Relaxed structures: Nb2CSn

The amount of Sb in Nb2CSn was varied, by putting it in place of one Sn atom in cells of 32 and 16 atoms. In each cell the atoms and the lattice relaxed.

Sb substituting for Sn in Nb2CSn (P63/mmc), 12.5% Sb, relaxed in r2SCAN (VASP):
{"group": "P-6m2", "cell": {"a": 6.566, "c": 13.646}, "sites": [["C", "2h", "1/3", "2/3", 0.252], ["C", "6n", 0.3343, 0.1672, 0.2505], ["Nb", "2g", 0, 0, 0.1685], ["Nb", "2i", "2/3", "1/3", 0.3332], ["Nb", "6n", 0.0003, 0.5002, 0.1684], ["Nb", "6n", 0.1657, 0.3314, 0.3334], ["Sb", "1b", 0, 0, 0.5], ["Sn", "1e", "2/3", "1/3", 0], ["Sn", "3j", 0.1664, 0.3328, 0], ["Sn", "3k", 0.5005, 0.0009, 0.5]]}

Sb substituting for Sn in Nb2CSn (P63/mmc), 12.5% Sb, relaxed in PBEsol (VASP):
{"group": "P-6m2", "cell": {"a": 6.487, "c": 13.648}, "sites": [["C", "2h", "1/3", "2/3", 0.2518], ["C", "6n", 0.3339, 0.167, 0.2504], ["Nb", "2g", 0, 0, 0.1679], ["Nb", "2i", "2/3", "1/3", 0.3332], ["Nb", "6n", 0.0004, 0.5002, 0.1679], ["Nb", "6n", 0.1657, 0.3314, 0.3338], ["Sb", "1b", 0, 0, 0.5], ["Sn", "1e", "2/3", "1/3", 0], ["Sn", "3j", 0.1665, 0.333, 0], ["Sn", "3k", 0.5006, 0.0012, 0.5]]}

Sb substituting for Sn in Nb2CSn (P63/mmc), 25% Sb, relaxed in r2SCAN (VASP):
16
Lattice="3.2908 0 0 -1.6454 2.85 0 0 0 27.1668" pbc="T T T"
C 0 0 0.021
Nb 0 1.9 1.142
Sn 1.645 0.95 3.44
Nb 0 1.9 5.74
C 0 0 6.866
Nb 1.645 0.95 7.992
Sb 0 1.9 10.188
Nb 1.645 0.95 12.383
C 0 0 13.509
Nb 0 1.9 14.635
Sn 1.645 0.95 16.935
Nb 0 1.9 19.233
C 0 0 20.354
Nb 1.645 0.95 21.478
Sn 0 1.9 23.771
Nb 1.645 0.95 26.064

Sb substituting for Sn in Nb2CSn (P63/mmc), 25% Sb, relaxed in PBEsol (VASP):
16
Lattice="3.2498 0 0 -1.6249 2.8144 0 0 0 27.1895" pbc="T T T"
C 0 0 0.022
Nb 0 1.876 1.149
Sn 1.625 0.938 3.444
Nb 0 1.876 5.739
C 0 0 6.869
Nb 1.625 0.938 8
Sb 0 1.876 10.196
Nb 1.625 0.938 12.392
C 0 0 13.524
Nb 0 1.876 14.654
Sn 1.625 0.938 16.949
Nb 0 1.876 19.244
C 0 0 20.371
Nb 1.625 0.938 21.499
Sn 0 1.876 23.791
Nb 1.625 0.938 26.082
